Crystal record: TaWGe2Si2 (Cmmm)

The starting structure is that of WSi2 (I4/mmm), with 1/2 of the W replaced by Ta and 1/2 of the Si replaced by Ge in one ordered arrangement.

The geometry is from r2SCAN (our DFT code, 500 eV cutoff) under symmetry constraints. Values from PBEsol (our DFT code) follow a separate relaxation.

Computing times, on virtual CPUs of a shared AMD EPYC server
Method | k-points | One run
r2SCAN (our DFT code) | 10×10×9 | 50 s on 1 CPU
PBEsol (our DFT code) | 10×10×9 | 41 s on 1 CPU
MS-PBEl (VASP) | 10×10×9 | not given
LAK (VASP) | 10×10×9 | not given
HSE06 (our DFT code) | 8×8×7 | 48 s on 4 CPUs
HISS (our DFT code) | 8×8×7 | 56 s on 4 CPUs
One run is the wall time to compute the 6-atom cell from scratch, at fixed geometry with those k-points, plus any analysis of its bands, orbitals and charges, which differs between methods.

The plasma energy is the unscreened one, from the bands' slopes on the Fermi surface, which was sampled on a fine grid of its own, and not on the k-mesh. It is not the plasmon's energy, which is shifted by transitions between bands. Among metals that have been measured, Drude fits to optical data mostly come within 10% of such values for simple and noble metals. They are up to about 40% lower for transition metals and their compounds, and lower still for strongly correlated ones. The mean over directions is a root mean square. Spin-orbit coupling can matter with Ta and W: in tests on metals with 5d elements, it lowered the plasma energy by 5% typically and 17% at most. The resistivity is only the part that phonons cause in a perfect, ordered crystal, by the Boltzmann equation with harmonic phonons and no thermal expansion. In tests, half of 74 compounds measured 1.1 to 2 times r2SCAN's value, or 1.2 to 2.1 times PBEsol's, in part from their defects. A quarter measured more, carbides often several times as much, and a few about a third less than was computed. Spin-orbit coupling is left out, and can matter with Ta or W: in tests with Ta, W, Re, Ir and Pt, leaving it out put the resistivity 4 to 36% low. The mean over directions is the inverse of the mean conductivity, and is near a polycrystal's value.

Orthorhombic, Cmmm (No. 65), with a = 4.671 Å, b = 8.124 Å, c = 4.658 Å
Si 4i (0, 0.338, 0)
Ge 4j (0, 0.167, 1/2)
Ta 2a (0, 0, 0)
W 2c (0, 1/2, 1/2)

Property | r2SCAN | PBEsol
Formation energy (eV/atom) | −0.155 | −0.301
Volume per atom (Å³) | 14.73 | 14.60
Resistivity from phonons at 300 K (mean over directions), in μΩ cm | 13.5 | 13.2
Drude plasma energy (mean over directions), in eV | 4.46 | 4.38

It has no band gap in r2SCAN, and the states at the Fermi level are mainly W d and Ta d. It has none in HSE06 or HISS either.

At 0 K, r2SCAN finds no imaginary vibration in a supercell of 162 atoms.